Al6As5Se (C2/m)

Al6As5Se was built from Sc6As5Se (C2/m) by replacing Sc by Al.

Structure relaxed by PBEsol in a DFT program. Relaxed separately: the hybrid HSE06, the machine-learned potential MACE-MPA-0 and r2SCAN.

Computing times, on virtual CPUs of a shared Intel Xeon server
Method | k-points | One run
PBEsol | 6×6×5 | 67 s on 1 CPU
r2SCAN | 6×6×5 | 88 s on 1 CPU
HSE06 | 6×6×5 | 1.9 min on 6 CPUs
HISS | 6×6×5 | 2.2 min on 6 CPUs
MACE-MPA-0 | n/a | under 1 s on 1 CPU
One run is the wall time to compute the 12-atom cell from scratch, at fixed geometry with those k-points, plus any analysis of its bands, orbitals and charges, which differs between methods.

PBEsol: This metal's shear constants change too much with the k-mesh or smearing to give. HSE06 tends to make a metal's bands too wide and its moments too large, so a GGA is often nearer to measurement. The density of states is a broadened average over interpolated bands, and can be 20% or more from the value at the Fermi level itself.

The crystal is monoclinic (C2/m). Its primitive cell in fractional coordinates:
a, b, c = 6.46, 6.46, 6.435 Å; α, β, γ = 99.51°, 99.51°, 120.43°
Al 0.2429 0.2429 0.7496
Al 0.7571 0.7571 0.2504
Al 0.0726 0.4137 0.2412
Al 0.9274 0.5863 0.7588
Al 0.5863 0.9274 0.7588
Al 0.4137 0.0726 0.2412
As 0 0 0
As 0.6619 0.3381 0
As 0.3381 0.6619 0
As 0.8317 0.1683 0.5
As 0.1683 0.8317 0.5
Se 0.5 0.5 0.5

Property | PBEsol | HSE06 | MACE-MPA-0 | r2SCAN
Formation energy (eV/atom) | −0.319 | −0.369 | −0.298 | −0.356
Volume per atom (Å³) | 18.20 | 18.23 | 18.46 | 18.35
Bulk modulus (GPa) | 88 | n/a | 80 | 90
Density of states within 0.4 eV of E_F (states/eV per atom) | 0.29 | 0.17 | n/a | 0.21
Shear modulus (GPa) | n/a | n/a | 44 | 60
Debye temperature from elasticity (K) | n/a | n/a | 386 | 451

It has no band gap in PBEsol, and the states at the Fermi level are mainly As p and Al s. It has none in HSE06 or HISS either.

At 0 K, r2SCAN finds no imaginary vibration at the zone centre.